Monoclinic Mo2SiGe3 from first principles

The starting structure is that of MoGe2 (I4/mmm), with 1/4 of the Ge replaced by Si in one ordered arrangement.

The geometry is from r2SCAN (our DFT code, 500 eV cutoff) under symmetry constraints. Values from PBEsol (our DFT code) follow a separate relaxation.

Computing times, on virtual CPUs of a shared AMD EPYC server
Method | k-points | One run
r2SCAN (our DFT code) | 13×13×7 | 3.5 min on 1 CPU
PBEsol (our DFT code) | 13×13×7 | 2.4 min on 1 CPU
SCAN (VASP) | 13×13×7 | not given
HSE06 (our DFT code) | 11×11×6 | 2.6 min on 8 CPUs
HISS+SOC (our DFT code) | 11×11×6 | 10 min on 16 CPUs
One run is the wall time to compute the 6-atom cell from scratch, at fixed geometry with those k-points, plus any analysis of its bands, orbitals and charges, which differs between methods.

The plasma energy is the unscreened one, from the bands' slopes on the Fermi surface, which was sampled on a fine grid of its own, and not on the k-mesh. It is not the plasmon's energy, which is shifted by transitions between bands. Among metals that have been measured, Drude fits to optical data mostly come within 10% of such values for simple and noble metals. They are up to about 40% lower for transition metals and their compounds, and lower still for strongly correlated ones. The mean over directions is a root mean square. The resistivity is only the part that phonons cause in a perfect, ordered crystal, by the Boltzmann equation with harmonic phonons and no thermal expansion. In tests, half of 74 compounds measured 1.1 to 2 times r2SCAN's value, or 1.2 to 2.1 times PBEsol's, in part from their defects. A quarter measured more, carbides often several times as much, and a few about a third less than was computed. The mean over directions is the inverse of the mean conductivity, and is near a polycrystal's value.

The crystal is monoclinic (Cm). Its primitive cell in JSON:
{"lattice_angstrom": [[4.3691, -1.6447, -0.0034], [4.3691, 1.6447, -0.0034], [-2.4734, 0.0, 6.1028]], "species": ["Si", "Ge", "Ge", "Ge", "Mo", "Mo"], "fractional": [[0.3408, 0.3408, 0.1718], [0.3368, 0.3368, 0.6671], [0.6639, 0.6639, 0.8373], [0.6628, 0.6628, 0.3264], [0.9984, 0.9984, 0.0024], [0.9973, 0.9973, 0.4951]]}

Formation energy (eV/atom): r2SCAN gives −0.174, PBEsol gives −0.318
Volume per atom (Å³): r2SCAN gives 14.61, PBEsol gives 14.43
Resistivity from phonons at 300 K (mean over directions), in μΩ cm: PBEsol gives 26.1
Drude plasma energy (mean over directions), in eV: r2SCAN gives 2.12, PBEsol gives 2.41

It has no band gap in r2SCAN, and the states at the Fermi level are mainly Mo d. It has none in HSE06 or HISS+SOC either.

At 0 K, r2SCAN finds no imaginary vibration in a supercell of 192 atoms.